Orthorhombic Hf4NbMoN6 from first principles

The starting structure is that of HfN (P6_3/mmc), with 1/6 of the Hf replaced by Mo and 1/6 of the Hf replaced by Nb in one ordered arrangement.

Method
The geometry is from r2SCAN (our DFT code, 500 eV cutoff) under symmetry constraints. Values from the hybrid HSE06 (our DFT code), PBEsol (our DFT code) and the machine-learned potential PET-OMat-S follow a separate relaxation.

Computing times, on virtual CPUs of a shared AMD EPYC server
Method | k-points | One run
r2SCAN (our DFT code) | 6×7×7 | 2.1 min on 1 CPU
PBEsol (our DFT code) | 6×7×7 | 86 s on 1 CPU
LAK (VASP) | 6×7×7 | not given
rMS-RPBEl (VASP) | 6×7×7 | not given
HSE06 (our DFT code) | 6×7×7 | 80 s on 8 CPUs
PET-OMat-S | n/a | under 1 s on 1 CPU
PBEsol+DMFT (w2dynamics) | 8×8×6 | not given
One run is the wall time to compute the 12-atom cell from scratch, at fixed geometry with those k-points, plus any analysis of its bands, orbitals and charges, which differs between methods. DMFT's k-points and times are for primitive cells, which can have fewer atoms, and one run covers its bands and all the iterations of its loop.

HSE06 tends to make a metal's bands too wide and its moments too large, so a GGA is often nearer to measurement. The density of states is a broadened average over interpolated bands, and can be 20% or more from the value at the Fermi level itself.

Structure
Orthorhombic, Amm2 (No. 38), with a = 5.506 Å, b = 9.209 Å, c = 5.294 Å
N 4c (0.249, 0, 0.000), 8f (0.250, 0.166, 0.499)
Nb 2b (1/2, 0, 0.348)
Mo 2a (0, 0, 0.662)
Hf 4e (1/2, 0.338, 0.331), 4d (0, 0.165, 0.166)

Stability
At 0 K, PBEsol finds no imaginary vibration at the zone centre.

Properties
Property | Method and value
Formation energy (eV/atom) | r2SCAN gives −1.528, HSE06 gives −1.424, PBEsol gives −1.523, PET-OMat-S gives −1.419
Volume per atom (Å³) | r2SCAN gives 11.19, HSE06 gives 11.10, PBEsol gives 10.96, PET-OMat-S gives 11.25
Bulk modulus (GPa) | r2SCAN gives 288, PBEsol gives 297, PET-OMat-S gives 275
Density of states within 0.4 eV of E_F (states/eV per atom) | r2SCAN gives 0.30, HSE06 gives 0.20, PBEsol gives 0.33
Shear modulus (GPa) | r2SCAN gives 168, PBEsol gives 169, PET-OMat-S gives 147
Debye temperature from elasticity (K) | r2SCAN gives 548, PBEsol gives 549, PET-OMat-S gives 515

It has no band gap in r2SCAN, and the states at the Fermi level are mainly Hf d, Nb d and Mo d. It has none in HSE06 either. MN12-L in the program VASP has no result, as it failed a test of convergence. Dynamical mean-field theory (PBEsol+DMFT in w2dynamics; U = 3.7 eV and J = 0.53 eV on Mo d; U = 3.1 eV and J = 0.48 eV on Nb d; a static U of 6 eV on N p) describes the paramagnet at 600 K. Such results depend on U and J, and some true Mott insulators stay metals. The paramagnet is a Fermi liquid. It has a mass enhancement of 1.1 and no large unscreened d moment.